Relaxed structures: LiZrRhSn

One point defect at a time was put into LiZrRhSn: Li-on-Zr antisite; Rh vacancy; Sn vacancy. The perfect cell has 32 atoms. Its lattice was held, and the atoms relaxed.

LiZrRhSn (F-43m), relaxed in r2SCAN+D3(BJ):
{"group": "F-43m", "cell": {"a": 6.406}, "sites": [["Li", "4a", 0, 0, 0], ["Rh", "4b", 0, 0, 0.5], ["Sn", "4c", 0.25, 0.25, 0.25], ["Zr", "4d", 0.25, 0.25, 0.75]]}

A neutral Li-on-Zr antisite in LiZrRhSn (F-43m), 32-atom cell, relaxed in r2SCAN:
{"group": "F-43m", "cell": {"a": 12.884}, "sites": [["Li", "4d", 0.25, 0.25, 0.75], ["Li", "16e", 0.1249, 0.1249, 0.1249], ["Li", "16e", 0.1384, 0.1384, 0.6384], ["Rh", "16e", 0.122, 0.122, 0.878], ["Rh", "16e", 0.1252, 0.1252, 0.3748], ["Sn", "4a", 0, 0, 0], ["Sn", "4b", 0, 0, 0.5], ["Sn", "24g", 0.0001, 0.25, 0.75], ["Zr", "4c", 0.25, 0.25, 0.25], ["Zr", "24f", 0, 0, 0.2526]]}

A neutral Li-on-Zr antisite in LiZrRhSn (F-43m), 32-atom cell, relaxed in PBEsol:
{"group": "F-43m", "cell": {"a": 12.793}, "sites": [["Li", "4d", 0.25, 0.25, 0.75], ["Li", "16e", 0.125, 0.125, 0.125], ["Li", "16e", 0.1375, 0.1375, 0.6375], ["Rh", "16e", 0.1221, 0.1221, 0.8779], ["Rh", "16e", 0.1253, 0.1253, 0.3747], ["Sn", "4a", 0, 0, 0], ["Sn", "4b", 0, 0, 0.5], ["Sn", "24g", 0.0003, 0.25, 0.75], ["Zr", "4c", 0.25, 0.25, 0.25], ["Zr", "24f", 0, 0, 0.2522]]}

A neutral Li-on-Zr antisite in LiZrRhSn (F-43m), 32-atom cell, relaxed in r2SCAN+D3(BJ):
{"group": "F-43m", "cell": {"a": 12.812}, "sites": [["Li", "4d", 0.25, 0.25, 0.75], ["Li", "16e", 0.125, 0.125, 0.125], ["Li", "16e", 0.1382, 0.1382, 0.6382], ["Rh", "16e", 0.1223, 0.1223, 0.8777], ["Rh", "16e", 0.1252, 0.1252, 0.3748], ["Sn", "4a", 0, 0, 0], ["Sn", "4b", 0, 0, 0.5], ["Sn", "24g", 0.0004, 0.25, 0.75], ["Zr", "4c", 0.25, 0.25, 0.25], ["Zr", "24f", 0, 0, 0.2525]]}

A neutral Rh vacancy in LiZrRhSn (F-43m), 32-atom cell, spin-polarized, relaxed in r2SCAN:
{"group": "F-43m", "cell": {"a": 12.884}, "sites": [["Li", "4a", 0, 0, 0], ["Li", "4b", 0, 0, 0.5], ["Li", "24g", 0.0064, 0.25, 0.25], ["Rh", "4c", 0.25, 0.25, 0.25], ["Rh", "24f", 0, 0, 0.2506], ["Sn", "16e", 0.1243, 0.1243, 0.3757], ["Sn", "16e", 0.128, 0.128, 0.872], ["Zr", "16e", 0.124, 0.124, 0.124], ["Zr", "16e", 0.1294, 0.1294, 0.6294]]}

A neutral Rh vacancy in LiZrRhSn (F-43m), 32-atom cell, spin-polarized, relaxed in PBEsol:
{"group": "F-43m", "cell": {"a": 12.793}, "sites": [["Li", "4a", 0, 0, 0], ["Li", "4b", 0, 0, 0.5], ["Li", "24g", 0.0065, 0.25, 0.25], ["Rh", "4c", 0.25, 0.25, 0.25], ["Rh", "24f", 0, 0, 0.2504], ["Sn", "16e", 0.1242, 0.1242, 0.3758], ["Sn", "16e", 0.1283, 0.1283, 0.8717], ["Zr", "16e", 0.1239, 0.1239, 0.1239], ["Zr", "16e", 0.1294, 0.1294, 0.6294]]}

A neutral Rh vacancy in LiZrRhSn (F-43m), 32-atom cell, spin-polarized, relaxed in r2SCAN+D3(BJ):
{"group": "F-43m", "cell": {"a": 12.812}, "sites": [["Li", "4a", 0, 0, 0], ["Li", "4b", 0, 0, 0.5], ["Li", "24g", 0.0065, 0.25, 0.25], ["Rh", "4c", 0.25, 0.25, 0.25], ["Rh", "24f", 0, 0, 0.2505], ["Sn", "16e", 0.1242, 0.1242, 0.3758], ["Sn", "16e", 0.1281, 0.1281, 0.8719], ["Zr", "16e", 0.1239, 0.1239, 0.1239], ["Zr", "16e", 0.1297, 0.1297, 0.6297]]}

A neutral Sn vacancy in LiZrRhSn (F-43m), 32-atom cell, relaxed in r2SCAN:
{"group": "F-43m", "cell": {"a": 12.884}, "sites": [["Li", "16e", 0.1186, 0.1186, 0.1186], ["Li", "16e", 0.1242, 0.1242, 0.6242], ["Rh", "16e", 0.1238, 0.1238, 0.3762], ["Rh", "16e", 0.1274, 0.1274, 0.8726], ["Sn", "4b", 0, 0, 0.5], ["Sn", "24g", 0.0025, 0.25, 0.25], ["Zr", "4c", 0.25, 0.25, 0.25], ["Zr", "4d", 0.25, 0.25, 0.75], ["Zr", "24f", 0, 0, 0.2506]]}

A neutral Sn vacancy in LiZrRhSn (F-43m), 32-atom cell, relaxed in PBEsol:
{"group": "F-43m", "cell": {"a": 12.793}, "sites": [["Li", "16e", 0.1184, 0.1184, 0.1184], ["Li", "16e", 0.1241, 0.1241, 0.6241], ["Rh", "16e", 0.1239, 0.1239, 0.3761], ["Rh", "16e", 0.1272, 0.1272, 0.8728], ["Sn", "4b", 0, 0, 0.5], ["Sn", "24g", 0.0024, 0.25, 0.25], ["Zr", "4c", 0.25, 0.25, 0.25], ["Zr", "4d", 0.25, 0.25, 0.75], ["Zr", "24f", 0, 0, 0.2503]]}

A neutral Sn vacancy in LiZrRhSn (F-43m), 32-atom cell, relaxed in r2SCAN+D3(BJ):
{"group": "F-43m", "cell": {"a": 12.812}, "sites": [["Li", "16e", 0.1186, 0.1186, 0.1186], ["Li", "16e", 0.124, 0.124, 0.624], ["Rh", "16e", 0.1239, 0.1239, 0.3761], ["Rh", "16e", 0.1271, 0.1271, 0.8729], ["Sn", "4b", 0, 0, 0.5], ["Sn", "24g", 0.0024, 0.25, 0.25], ["Zr", "4c", 0.25, 0.25, 0.25], ["Zr", "4d", 0.25, 0.25, 0.75], ["Zr", "24f", 0, 0, 0.2502]]}
